Relaxed structures: CoAg2Cu

The amount of Pd in CoAg2Cu was varied, by putting it in place of one Cu atom (next to 3 Ag and 9 Cu) in cells of 36 and 24 atoms. In each cell the atoms and the lattice relaxed.

Pd substituting for Cu (next to 3 Ag and 9 Cu) in CoAg2Cu (P3m1), 11.1% Pd, spin-polarized, relaxed in r2SCAN (doubtful: the cells may differ in a second way, such as a distortion that only some of them made, so their differences needn't come from the stated change):
{"group": "P31m", "cell": {"a": 4.772, "c": 26.556}, "sites": [["Ag", "1a", 0, 0, 0.0664], ["Ag", "1a", 0, 0, 0.4081], ["Ag", "2b", "1/3", "2/3", 0.0757], ["Ag", "2b", "1/3", "2/3", 0.4084], ["Ag", "3c", 0, 0.3336, 0.5951], ["Ag", "3c", 0, 0.6657, 0.6883], ["Ag", "3c", 0, 0.6669, 0.5017], ["Ag", "3c", 0, 0.667, 0.3146], ["Co", "3c", 0, 0.3023, 0.9214], ["Co", "3c", 0, 0.6108, 0.9874], ["Co", "3c", 0, 0.685, 0.1577], ["Cu", "2b", "1/3", "2/3", 0.7725], ["Cu", "3c", 0, 0.3421, 0.231], ["Cu", "3c", 0, 0.6352, 0.8481], ["Pd", "1a", 0, 0, 0.7763]]}

Pd substituting for Cu (next to 3 Ag and 9 Cu) in CoAg2Cu (P3m1), 11.1% Pd, spin-polarized, relaxed in PBEsol:
{"group": "P31m", "cell": {"a": 4.693, "c": 26.429}, "sites": [["Ag", "1a", 0, 0, 0.0741], ["Ag", "1a", 0, 0, 0.4077], ["Ag", "2b", "1/3", "2/3", 0.0748], ["Ag", "2b", "1/3", "2/3", 0.408], ["Ag", "3c", 0, 0.3335, 0.5937], ["Ag", "3c", 0, 0.6649, 0.6865], ["Ag", "3c", 0, 0.6666, 0.3147], ["Ag", "3c", 0, 0.6668, 0.5009], ["Co", "3c", 0, 0.3296, 0.9221], ["Co", "3c", 0, 0.6629, 0.9895], ["Co", "3c", 0, 0.6685, 0.1584], ["Cu", "2b", "1/3", "2/3", 0.7722], ["Cu", "3c", 0, 0.3339, 0.231], ["Cu", "3c", 0, 0.6552, 0.8483], ["Pd", "1a", 0, 0, 0.7732]]}

Pd substituting for Cu (next to 3 Ag and 9 Cu) in CoAg2Cu (P3m1), 16.7% Pd, spin-polarized, relaxed in r2SCAN:
24
Lattice="2.7455 0 0 -1.3727 2.3776 0 0 0 53.3611" pbc="T T T"
Ag 0 1.585 1.882
Co 0 0 4.14
Cu 1.373 0.793 6.098
Ag 0 0 8.33
Ag 0 1.585 10.819
Ag 0 0 13.303
Ag 1.373 0.793 15.777
Ag 0 0 18.243
Pd 0 1.585 20.627
Cu 0 0 22.709
Co 1.373 0.793 24.666
Co 0 0 26.429
Ag 0 1.585 28.716
Co 0 0 30.972
Cu 1.373 0.793 32.93
Ag 0 0 35.16
Ag 0 1.585 37.653
Ag 0 0 40.133
Ag 1.373 0.793 42.614
Ag 0 0 45.099
Cu 0 1.585 47.315
Cu 0 0 49.241
Co 1.373 0.793 51.204
Co 0 0 52.955

Pd substituting for Cu (next to 3 Ag and 9 Cu) in CoAg2Cu (P3m1), 16.7% Pd, spin-polarized, relaxed in PBEsol:
24
Lattice="2.7159 0 0 -1.3579 2.352 0 0 0 52.8036" pbc="T T T"
Ag 0 1.568 1.907
Co 0 0 4.12
Cu 1.358 0.784 6.036
Ag 0 0 8.246
Ag 0 1.568 10.702
Ag 0 0 13.151
Ag 1.358 0.784 15.593
Ag 0 0 18.031
Pd 0 1.568 20.394
Cu 0 0 22.48
Co 1.358 0.784 24.42
Co 0 0 26.195
Ag 0 1.568 28.441
Co 0 0 30.656
Cu 1.358 0.784 32.571
Ag 0 0 34.781
Ag 0 1.568 37.238
Ag 0 0 39.685
Ag 1.358 0.784 42.133
Ag 0 0 44.586
Cu 0 1.568 46.792
Cu 0 0 48.736
Co 1.358 0.784 50.686
Co 0 0 52.465
